Computed properties of SnPtS2Se2 (P-3m1)

The starting structure is that of PtSe2 (P-3m1), with 1/2 of the Pt replaced by Sn and 1/2 of the Se replaced by S in one ordered arrangement.

How was it computed?
The geometry is from PBE+D3(BJ) (VASP, 450 eV cutoff) under symmetry constraints. Single-point runs followed with the hybrid HSE06@PBE (GPAW), LAK (VASP) and LDA (GPAW).

Computing times, on virtual CPUs of a shared server
Method | k-points | One run
PBE+D3(BJ) (VASP) | 12×12×4 | not given
LDA (GPAW) | 12×12×4 | 3.1 min on 2 CPUs
LAK (VASP) | 12×12×4 | not given
HSE06@PBE (GPAW) | 7×7×2 | 6.1 min on 2 CPUs
One run is the wall time to compute the 6-atom cell from scratch, at fixed geometry with those k-points, plus any analysis of its bands, orbitals and charges, which differs between methods.

The HSE06@PBE k-mesh misses a band edge, which was reached by a step of 0.17 eV along the PBE+D3(BJ) bands. Spin-orbit coupling is left out of the properties listed below, though the crystal holds Pt. The formation energy's elemental references include the S8 molecule. In LAK, the valence edge lies off the points of symmetry and was only roughly located, which at times puts the hole mass 10% or more off.

Where are the atoms?
The crystal is trigonal, P-3m1 (No. 164), with a = 3.692 Å, c = 10.811 Å. Its sites are S 2d (1/3, 2/3, 0.1063); Se 2d (2/3, 1/3, 0.3482); Sn 1b (0, 0, 1/2); Pt 1a (0, 0, 0). Sn has 6 Se at 2.69 Å; Pt has 6 S at 2.42 Å.

What does the calculation predict?
Property | Method and value
Band gap (eV) | PBE+D3(BJ) gives 0.27, HSE06@PBE gives 0.77, LAK gives 0.74, LDA gives 0.14
Formation energy (eV/atom) | PBE+D3(BJ) gives −0.379
Volume per atom (Å³) | PBE+D3(BJ) gives 21.27
Harmonic-mean electron mass (m_e) | LAK gives 0.358
Harmonic-mean hole mass (m_e) | LAK gives 0.80

What is known of its stability?
At 0 K, local-orbital rev-vdW-DF2 in the program CP2K finds no imaginary vibration at the zone centre.